Relaxed structures: Sc2YAl2N5

Biaxial strain was applied to Sc2YAl2N5 in the (0001) plane. Positive strain is tensile. The atoms and the rest of the lattice relaxed, so that the only stress is the imposed one.

Sc2YAl2N5 (R3m), relaxed in HSE06 (our DFT code):
{"group": "R3m", "cell": {"a": 3.118, "c": 38.088}, "sites": [["Al", "3a", 0, 0, 0.2015], ["Al", "3a", 0, 0, 0.5952], ["N", "3a", 0, 0, 0.1035], ["N", "3a", 0, 0, 0.291], ["N", "3a", 0, 0, 0.5053], ["N", "3a", 0, 0, 0.7017], ["N", "3a", 0, 0, 0.8982], ["Sc", "3a", 0, 0, 0.4027], ["Sc", "3a", 0, 0, 0.8046], ["Y", "3a", 0, 0, 0.9963]]}

Sc2YAl2N5 (R3m), relaxed in HISS (our DFT code):
{"group": "R3m", "cell": {"a": 3.108, "c": 38.003}, "sites": [["Al", "3a", 0, 0, 0.2016], ["Al", "3a", 0, 0, 0.5951], ["N", "3a", 0, 0, 0.1036], ["N", "3a", 0, 0, 0.2909], ["N", "3a", 0, 0, 0.5054], ["N", "3a", 0, 0, 0.7017], ["N", "3a", 0, 0, 0.8982], ["Sc", "3a", 0, 0, 0.4027], ["Sc", "3a", 0, 0, 0.8047], ["Y", "3a", 0, 0, 0.9962]]}

Sc2YAl2N5 (R3m), -1.5% biaxial strain in the (0001) plane, relaxed in HSE06 (our DFT code):
{"group": "R3m", "cell": {"a": 3.071, "c": 38.295}, "sites": [["Al", "3a", 0, 0, 0.4049], ["Al", "3a", 0, 0, 0.7985], ["N", "3a", 0, 0, 0.1018], ["N", "3a", 0, 0, 0.2982], ["N", "3a", 0, 0, 0.4946], ["N", "3a", 0, 0, 0.7092], ["N", "3a", 0, 0, 0.8964], ["Sc", "3a", 0, 0, 0.1953], ["Sc", "3a", 0, 0, 0.5973], ["Y", "3a", 0, 0, 0.0038]]}

Sc2YAl2N5 (R3m), -1.5% biaxial strain in the (0001) plane, relaxed in PBEsol (our DFT code):
{"group": "R3m", "cell": {"a": 3.066, "c": 38.251}, "sites": [["Al", "3a", 0, 0, 0.4047], ["Al", "3a", 0, 0, 0.7987], ["N", "3a", 0, 0, 0.1019], ["N", "3a", 0, 0, 0.298], ["N", "3a", 0, 0, 0.4948], ["N", "3a", 0, 0, 0.7092], ["N", "3a", 0, 0, 0.8965], ["Sc", "3a", 0, 0, 0.1955], ["Sc", "3a", 0, 0, 0.5972], ["Y", "3a", 0, 0, 0.0036]]}

Sc2YAl2N5 (R3m), -1.5% biaxial strain in the (0001) plane, relaxed in r2SCAN (our DFT code):
{"group": "R3m", "cell": {"a": 3.077, "c": 38.429}, "sites": [["Al", "3a", 0, 0, 0.4049], ["Al", "3a", 0, 0, 0.7985], ["N", "3a", 0, 0, 0.1018], ["N", "3a", 0, 0, 0.2982], ["N", "3a", 0, 0, 0.4945], ["N", "3a", 0, 0, 0.7094], ["N", "3a", 0, 0, 0.8964], ["Sc", "3a", 0, 0, 0.1953], ["Sc", "3a", 0, 0, 0.5972], ["Y", "3a", 0, 0, 0.0038]]}

Sc2YAl2N5 (R3m), -1.5% biaxial strain in the (0001) plane, relaxed in LDA (VASP):
{"group": "R3m", "cell": {"a": 3.044, "c": 38.018}, "sites": [["Al", "3a", 0, 0, 0.4048], ["Al", "3a", 0, 0, 0.7987], ["N", "3a", 0, 0, 0.1019], ["N", "3a", 0, 0, 0.298], ["N", "3a", 0, 0, 0.4946], ["N", "3a", 0, 0, 0.7093], ["N", "3a", 0, 0, 0.8964], ["Sc", "3a", 0, 0, 0.1954], ["Sc", "3a", 0, 0, 0.5972], ["Y", "3a", 0, 0, 0.0036]]}

Sc2YAl2N5 (R3m), -1.5% biaxial strain in the (0001) plane, relaxed in HISS (our DFT code):
{"group": "R3m", "cell": {"a": 3.061, "c": 38.204}, "sites": [["Al", "3a", 0, 0, 0.405], ["Al", "3a", 0, 0, 0.7984], ["N", "3a", 0, 0, 0.1018], ["N", "3a", 0, 0, 0.2983], ["N", "3a", 0, 0, 0.4945], ["N", "3a", 0, 0, 0.7093], ["N", "3a", 0, 0, 0.8964], ["Sc", "3a", 0, 0, 0.1953], ["Sc", "3a", 0, 0, 0.5973], ["Y", "3a", 0, 0, 0.0039]]}

Sc2YAl2N5 (R3m), +1.5% biaxial strain in the (0001) plane, relaxed in HSE06 (our DFT code):
{"group": "R3m", "cell": {"a": 3.164, "c": 37.881}, "sites": [["Al", "3a", 0, 0, 0.2015], ["Al", "3a", 0, 0, 0.5953], ["N", "3a", 0, 0, 0.1034], ["N", "3a", 0, 0, 0.2912], ["N", "3a", 0, 0, 0.5051], ["N", "3a", 0, 0, 0.7016], ["N", "3a", 0, 0, 0.8982], ["Sc", "3a", 0, 0, 0.4027], ["Sc", "3a", 0, 0, 0.8046], ["Y", "3a", 0, 0, 0.9963]]}

Sc2YAl2N5 (R3m), +1.5% biaxial strain in the (0001) plane, relaxed in PBEsol (our DFT code):
{"group": "R3m", "cell": {"a": 3.159, "c": 37.793}, "sites": [["Al", "3a", 0, 0, 0.2012], ["Al", "3a", 0, 0, 0.5955], ["N", "3a", 0, 0, 0.1034], ["N", "3a", 0, 0, 0.2913], ["N", "3a", 0, 0, 0.5049], ["N", "3a", 0, 0, 0.7018], ["N", "3a", 0, 0, 0.8981], ["Sc", "3a", 0, 0, 0.4028], ["Sc", "3a", 0, 0, 0.8044], ["Y", "3a", 0, 0, 0.9966]]}

Sc2YAl2N5 (R3m), +1.5% biaxial strain in the (0001) plane, relaxed in r2SCAN (our DFT code):
{"group": "R3m", "cell": {"a": 3.17, "c": 38.011}, "sites": [["Al", "3a", 0, 0, 0.2014], ["Al", "3a", 0, 0, 0.5953], ["N", "3a", 0, 0, 0.1035], ["N", "3a", 0, 0, 0.291], ["N", "3a", 0, 0, 0.5052], ["N", "3a", 0, 0, 0.7017], ["N", "3a", 0, 0, 0.8982], ["Sc", "3a", 0, 0, 0.4028], ["Sc", "3a", 0, 0, 0.8046], ["Y", "3a", 0, 0, 0.9964]]}

Sc2YAl2N5 (R3m), +1.5% biaxial strain in the (0001) plane, relaxed in LDA (VASP):
{"group": "R3m", "cell": {"a": 3.136, "c": 37.539}, "sites": [["Al", "3a", 0, 0, 0.4045], ["Al", "3a", 0, 0, 0.7988], ["N", "3a", 0, 0, 0.1019], ["N", "3a", 0, 0, 0.2981], ["N", "3a", 0, 0, 0.495], ["N", "3a", 0, 0, 0.7089], ["N", "3a", 0, 0, 0.8966], ["Sc", "3a", 0, 0, 0.1955], ["Sc", "3a", 0, 0, 0.5972], ["Y", "3a", 0, 0, 0.0035]]}

Sc2YAl2N5 (R3m), +1.5% biaxial strain in the (0001) plane, relaxed in HISS (our DFT code):
{"group": "R3m", "cell": {"a": 3.154, "c": 37.801}, "sites": [["Al", "3a", 0, 0, 0.2015], ["Al", "3a", 0, 0, 0.5952], ["N", "3a", 0, 0, 0.1035], ["N", "3a", 0, 0, 0.2911], ["N", "3a", 0, 0, 0.5052], ["N", "3a", 0, 0, 0.7016], ["N", "3a", 0, 0, 0.8982], ["Sc", "3a", 0, 0, 0.4027], ["Sc", "3a", 0, 0, 0.8046], ["Y", "3a", 0, 0, 0.9962]]}

Sc2YAl2N5 (R3m), +3% biaxial strain in the (0001) plane, relaxed in HSE06 (our DFT code):
{"group": "R3m", "cell": {"a": 3.211, "c": 37.672}, "sites": [["Al", "3a", 0, 0, 0.2014], ["Al", "3a", 0, 0, 0.5954], ["N", "3a", 0, 0, 0.1034], ["N", "3a", 0, 0, 0.2913], ["N", "3a", 0, 0, 0.505], ["N", "3a", 0, 0, 0.7016], ["N", "3a", 0, 0, 0.8982], ["Sc", "3a", 0, 0, 0.4027], ["Sc", "3a", 0, 0, 0.8046], ["Y", "3a", 0, 0, 0.9964]]}

Sc2YAl2N5 (R3m), +3% biaxial strain in the (0001) plane, relaxed in PBEsol (our DFT code):
{"group": "R3m", "cell": {"a": 3.206, "c": 37.562}, "sites": [["Al", "3a", 0, 0, 0.2012], ["Al", "3a", 0, 0, 0.5956], ["N", "3a", 0, 0, 0.1033], ["N", "3a", 0, 0, 0.2915], ["N", "3a", 0, 0, 0.5047], ["N", "3a", 0, 0, 0.7018], ["N", "3a", 0, 0, 0.8981], ["Sc", "3a", 0, 0, 0.4028], ["Sc", "3a", 0, 0, 0.8044], ["Y", "3a", 0, 0, 0.9966]]}

Sc2YAl2N5 (R3m), +3% biaxial strain in the (0001) plane, relaxed in r2SCAN (our DFT code):
{"group": "R3m", "cell": {"a": 3.217, "c": 37.801}, "sites": [["Al", "3a", 0, 0, 0.2014], ["Al", "3a", 0, 0, 0.5954], ["N", "3a", 0, 0, 0.1034], ["N", "3a", 0, 0, 0.2912], ["N", "3a", 0, 0, 0.505], ["N", "3a", 0, 0, 0.7017], ["N", "3a", 0, 0, 0.8982], ["Sc", "3a", 0, 0, 0.4028], ["Sc", "3a", 0, 0, 0.8045], ["Y", "3a", 0, 0, 0.9965]]}

Sc2YAl2N5 (R3m), +3% biaxial strain in the (0001) plane, relaxed in LDA (VASP):
{"group": "R3m", "cell": {"a": 3.183, "c": 37.296}, "sites": [["Al", "3a", 0, 0, 0.2012], ["Al", "3a", 0, 0, 0.5956], ["N", "3a", 0, 0, 0.1034], ["N", "3a", 0, 0, 0.2914], ["N", "3a", 0, 0, 0.5048], ["N", "3a", 0, 0, 0.7018], ["N", "3a", 0, 0, 0.8981], ["Sc", "3a", 0, 0, 0.4028], ["Sc", "3a", 0, 0, 0.8044], ["Y", "3a", 0, 0, 0.9966]]}

Sc2YAl2N5 (R3m), +3% biaxial strain in the (0001) plane, relaxed in SOGGA (VASP):
{"group": "R3m", "cell": {"a": 3.203, "c": 37.497}, "sites": [["Al", "3a", 0, 0, 0.2013], ["Al", "3a", 0, 0, 0.5956], ["N", "3a", 0, 0, 0.1033], ["N", "3a", 0, 0, 0.2914], ["N", "3a", 0, 0, 0.5049], ["N", "3a", 0, 0, 0.7016], ["N", "3a", 0, 0, 0.8982], ["Sc", "3a", 0, 0, 0.4027], ["Sc", "3a", 0, 0, 0.8044], ["Y", "3a", 0, 0, 0.9965]]}

Sc2YAl2N5 (R3m), +3% biaxial strain in the (0001) plane, relaxed in HISS (our DFT code):
{"group": "R3m", "cell": {"a": 3.201, "c": 37.598}, "sites": [["Al", "3a", 0, 0, 0.4047], ["Al", "3a", 0, 0, 0.7985], ["N", "3a", 0, 0, 0.1018], ["N", "3a", 0, 0, 0.2984], ["N", "3a", 0, 0, 0.4949], ["N", "3a", 0, 0, 0.7087], ["N", "3a", 0, 0, 0.8966], ["Sc", "3a", 0, 0, 0.1954], ["Sc", "3a", 0, 0, 0.5973], ["Y", "3a", 0, 0, 0.0037]]}

Sc2YAl2N5 (R3m), +3% biaxial strain in the (0001) plane, other dimensions held, relaxed in HSE06 (our DFT code):
{"group": "R3m", "cell": {"a": 3.211, "c": 38.088}, "sites": [["Al", "3a", 0, 0, 0.2014], ["Al", "3a", 0, 0, 0.5955], ["N", "3a", 0, 0, 0.1033], ["N", "3a", 0, 0, 0.2914], ["N", "3a", 0, 0, 0.5049], ["N", "3a", 0, 0, 0.7016], ["N", "3a", 0, 0, 0.8983], ["Sc", "3a", 0, 0, 0.4026], ["Sc", "3a", 0, 0, 0.8045], ["Y", "3a", 0, 0, 0.9964]]}

Sc2YAl2N5 (R3m), +3% biaxial strain in the (0001) plane, other dimensions held, relaxed in PBEsol (our DFT code):
{"group": "R3m", "cell": {"a": 3.206, "c": 38.022}, "sites": [["Al", "3a", 0, 0, 0.2012], ["Al", "3a", 0, 0, 0.5957], ["N", "3a", 0, 0, 0.1033], ["N", "3a", 0, 0, 0.2916], ["N", "3a", 0, 0, 0.5047], ["N", "3a", 0, 0, 0.7017], ["N", "3a", 0, 0, 0.8982], ["Sc", "3a", 0, 0, 0.4027], ["Sc", "3a", 0, 0, 0.8043], ["Y", "3a", 0, 0, 0.9967]]}

Sc2YAl2N5 (R3m), +3% biaxial strain in the (0001) plane, other dimensions held, relaxed in r2SCAN (our DFT code):
{"group": "R3m", "cell": {"a": 3.217, "c": 38.22}, "sites": [["Al", "3a", 0, 0, 0.2014], ["Al", "3a", 0, 0, 0.5955], ["N", "3a", 0, 0, 0.1033], ["N", "3a", 0, 0, 0.2913], ["N", "3a", 0, 0, 0.505], ["N", "3a", 0, 0, 0.7016], ["N", "3a", 0, 0, 0.8982], ["Sc", "3a", 0, 0, 0.4027], ["Sc", "3a", 0, 0, 0.8045], ["Y", "3a", 0, 0, 0.9965]]}

Sc2YAl2N5 (R3m), +3% biaxial strain in the (0001) plane, other dimensions held, relaxed in LDA (VASP):
{"group": "R3m", "cell": {"a": 3.183, "c": 37.78}, "sites": [["Al", "3a", 0, 0, 0.2012], ["Al", "3a", 0, 0, 0.5957], ["N", "3a", 0, 0, 0.1033], ["N", "3a", 0, 0, 0.2915], ["N", "3a", 0, 0, 0.5047], ["N", "3a", 0, 0, 0.7018], ["N", "3a", 0, 0, 0.8981], ["Sc", "3a", 0, 0, 0.4028], ["Sc", "3a", 0, 0, 0.8043], ["Y", "3a", 0, 0, 0.9966]]}

Sc2YAl2N5 (R3m), +3% biaxial strain in the (0001) plane, other dimensions held, relaxed in HISS (our DFT code):
{"group": "R3m", "cell": {"a": 3.201, "c": 38.002}, "sites": [["Al", "3a", 0, 0, 0.4046], ["Al", "3a", 0, 0, 0.7985], ["N", "3a", 0, 0, 0.1017], ["N", "3a", 0, 0, 0.2985], ["N", "3a", 0, 0, 0.495], ["N", "3a", 0, 0, 0.7086], ["N", "3a", 0, 0, 0.8966], ["Sc", "3a", 0, 0, 0.1955], ["Sc", "3a", 0, 0, 0.5974], ["Y", "3a", 0, 0, 0.0037]]}
